Relaxed structures: SbSO

Hydrostatic pressure was applied to SbSO. The atoms and the lattice relaxed at each pressure.

SbSO (I4/mmm), unstable to distortion according to a learned potential, relaxed in HSE06 (VASP):
{"group": "I4/mmm", "cell": {"a": 3.801, "c": 14.3}, "sites": [["O", "4d", 0, 0.5, 0.25], ["S", "4e", 0, 0, 0.4287], ["Sb", "4e", 0, 0, 0.1642]]}

SbSO (I4/mmm), unstable to distortion according to a learned potential, relaxed in LDA (SIESTA):
{"group": "I4/mmm", "cell": {"a": 3.821, "c": 13.971}, "sites": [["O", "4d", 0, 0.5, 0.25], ["S", "4e", 0, 0, 0.4258], ["Sb", "4e", 0, 0, 0.1605]]}

SbSO (I4/mmm), at 2 GPa, relaxed in r2SCAN (VASP):
{"group": "I4/mmm", "cell": {"a": 3.796, "c": 14.129}, "sites": [["O", "4d", 0, 0.5, 0.25], ["S", "4e", 0, 0, 0.4279], ["Sb", "4e", 0, 0, 0.1629]]}

SbSO (I4/mmm), at 2 GPa, relaxed in PBEsol (VASP):
{"group": "I4/mmm", "cell": {"a": 3.783, "c": 13.943}, "sites": [["O", "4d", 0, 0.5, 0.25], ["S", "4e", 0, 0, 0.4267], ["Sb", "4e", 0, 0, 0.1614]]}

SbSO (I4/mmm), at 2 GPa, relaxed in HSE06 (VASP):
{"group": "I4/mmm", "cell": {"a": 3.78, "c": 14.139}, "sites": [["O", "4d", 0, 0.5, 0.25], ["S", "4e", 0, 0, 0.4282], ["Sb", "4e", 0, 0, 0.1632]]}

SbSO (I4/mmm), at 2 GPa, relaxed in LDA (SIESTA):
{"group": "I4/mmm", "cell": {"a": 3.802, "c": 13.781}, "sites": [["O", "4d", 0, 0.5, 0.25], ["S", "4e", 0, 0, 0.4251], ["Sb", "4e", 0, 0, 0.1593]]}

SbSO (I4/mmm), at 4 GPa, relaxed in r2SCAN (VASP):
{"group": "I4/mmm", "cell": {"a": 3.777, "c": 13.969}, "sites": [["O", "4d", 0, 0.5, 0.25], ["S", "4e", 0, 0, 0.4273], ["Sb", "4e", 0, 0, 0.1618]]}

SbSO (I4/mmm), at 4 GPa, relaxed in PBEsol (VASP):
{"group": "I4/mmm", "cell": {"a": 3.765, "c": 13.763}, "sites": [["O", "4d", 0, 0.5, 0.25], ["S", "4e", 0, 0, 0.426], ["Sb", "4e", 0, 0, 0.1602]]}

SbSO (I4/mmm), at 4 GPa, relaxed in HSE06 (VASP):
{"group": "I4/mmm", "cell": {"a": 3.762, "c": 13.983}, "sites": [["O", "4d", 0, 0.5, 0.25], ["S", "4e", 0, 0, 0.4276], ["Sb", "4e", 0, 0, 0.1621]]}

SbSO (I4/mmm), at 4 GPa, relaxed in LDA (SIESTA):
{"group": "I4/mmm", "cell": {"a": 3.785, "c": 13.607}, "sites": [["O", "4d", 0, 0.5, 0.25], ["S", "4e", 0, 0, 0.4244], ["Sb", "4e", 0, 0, 0.1581]]}

SbSO (I4/mmm), at 6 GPa, relaxed in r2SCAN (VASP):
{"group": "I4/mmm", "cell": {"a": 3.76, "c": 13.812}, "sites": [["O", "4d", 0, 0.5, 0.25], ["S", "4e", 0, 0, 0.4268], ["Sb", "4e", 0, 0, 0.1608]]}

SbSO (I4/mmm), at 6 GPa, relaxed in PBEsol (VASP):
{"group": "I4/mmm", "cell": {"a": 3.75, "c": 13.594}, "sites": [["O", "4d", 0, 0.5, 0.25], ["S", "4e", 0, 0, 0.4254], ["Sb", "4e", 0, 0, 0.1591]]}

SbSO (I4/mmm), at 6 GPa, relaxed in HSE06 (VASP):
{"group": "I4/mmm", "cell": {"a": 3.746, "c": 13.826}, "sites": [["O", "4d", 0, 0.5, 0.25], ["S", "4e", 0, 0, 0.4271], ["Sb", "4e", 0, 0, 0.1612]]}

SbSO (I4/mmm), at 6 GPa, relaxed in LDA (SIESTA):
{"group": "I4/mmm", "cell": {"a": 3.768, "c": 13.447}, "sites": [["O", "4d", 0, 0.5, 0.25], ["S", "4e", 0, 0, 0.4238], ["Sb", "4e", 0, 0, 0.157]]}
